Monoclinic In5Al3P2Sb6 from first principles

This crystal was modelled from In5Al3As2Sb6 (Pm; itself made from InSb by substitution) by replacing As by P.

How was it computed?
We optimised the atoms and lattice with plane-wave PBEsol in our DFT code, keeping the symmetry. We then ran r2SCAN (VASP) on the result. For comparison we relaxed it with the machine-learned potential PET-OMat-S.

Computing times, on virtual CPUs of a shared Intel Xeon (Granite Rapids) server
Method | k-points | One run
PBEsol (our DFT code) | 3×6×2 | 2.1 min on 2 CPUs
r2SCAN (VASP) | 3×6×2 | not given
PET-OMat-S | n/a | under 1 s on 1 CPU
One run is the wall time to compute the 16-atom cell from scratch, at fixed geometry with those k-points, plus any analysis of its bands, orbitals and charges, which differs between methods.

The formation energy's elemental references include orthorhombic P.

Where are the atoms?
The crystal is monoclinic (Pm). Its primitive cell in extended XYZ format, in Å:
16
Lattice="8.8117 0 0 0 4.3881 0 0.0001 0 12.3661" pbc="T T T"
Al 2.437 2.194 9.42
Al 4.377 0 12.138
Al 6.392 2.194 3.127
P 4.322 2.194 10.933
P 4.487 2.194 4.568
In 8.752 0 0.079
In 2.375 2.194 3.125
In 0.065 0 6.268
In 4.435 0 5.951
In 6.41 2.194 9.416
Sb 8.732 2.194 4.534
Sb 2.368 0 7.869
Sb 0.08 2.194 10.746
Sb 2.341 0 1.445
Sb 6.384 0 1.568
Sb 6.538 0 7.743

What does the calculation predict?
Method | Band gap (eV) | Formation energy (eV/atom) | Volume per atom (Å³) | Bulk modulus (GPa)
PBEsol | 0.00 | −0.114 | 29.89 | 49
PET-OMat-S | n/a | −0.147 | 31.21 | 45
r2SCAN | 0.38 | n/a | n/a | n/a

It has no band gap in PBEsol.

What is known of its stability?
At 0 K, PBEsol finds no imaginary vibration at the zone centre.